Computed properties of Ba2CuPtO6 (Fm-3m)

Ba2CuPtO6 was derived from Ba2MgPtO6 (Fm-3m) by replacing Mg by Cu.

Structure relaxed by r2SCAN in our DFT code. Also run on that structure: PBEsol+SOC (VASP). Relaxed separately: PBEsol (our DFT code).

Computing times, on virtual CPUs of a shared AMD EPYC server
Method | k-points | One run
r2SCAN (our DFT code) | 7×7×7 | 53 s on 1 CPU
PBEsol (our DFT code) | 7×7×7 | 30 s on 1 CPU
PBEsol+SOC (VASP) | 7×7×7 | not given
r2SCAN+D3(BJ)-ATM (our DFT code) | 7×7×7 | 48 s on 2 CPUs
One run is the wall time to compute the 10-atom cell from scratch, at fixed geometry with those k-points, plus any analysis of its bands, orbitals and charges, which differs between methods.

r2SCAN tends to overstate a metal's moments. r2SCAN often misses the gap of magnetic compounds like this one. Bulk Ba2CuPtO6 was computed with parallel spins. At its relaxed geometry under PBEsol, one antiparallel start ends about 35 meV per magnetic atom higher, and no other order was tried. A review of the runs doubts the band gap and spin moment per atom from HSE06 (our DFT code) and HISS (our DFT code), as the run may have ended in a false, metastable or unconverged electronic or spin state.

The crystal is cubic (Fm-3m). Its primitive cell in extended XYZ format, in Å:
10
Lattice="0 4.0322 4.0322 4.0322 0 4.0322 4.0322 4.0322 0" pbc="T T T"
O 2.054 4.032 4.032
O 6.011 4.032 4.032
O 4.032 2.054 4.032
O 4.032 6.011 4.032
O 4.032 4.032 2.054
O 4.032 4.032 6.011
Cu 0 0 0
Ba 2.016 2.016 2.016
Ba 6.048 6.048 6.048
Pt 4.032 4.032 4.032

At 0 K, PBEsol finds no imaginary vibration at the zone centre, though the machine-learned potential MACE-MPA-0 finds it unstable, with imaginary vibration at the zone centre (down to 38i cm⁻¹).

Property | r2SCAN | PBEsol | PBEsol+SOC
Formation energy (eV/atom) | −1.593 | −1.487 | n/a
Spin moment per atom (μB) | 0.30 | 0.29 | 0.00
Volume per atom (Å³) | 13.11 | 12.87 | n/a
Bulk modulus (GPa) | n/a | 133 | n/a

It has no band gap in r2SCAN, and the states at the Fermi level are mainly O p and Pt d. The hybrid HSE06 in our DFT code has no result, as its electronic state failed the program's own checks. The hybrid HISS in our DFT code has no result, as its electronic state failed the program's own checks.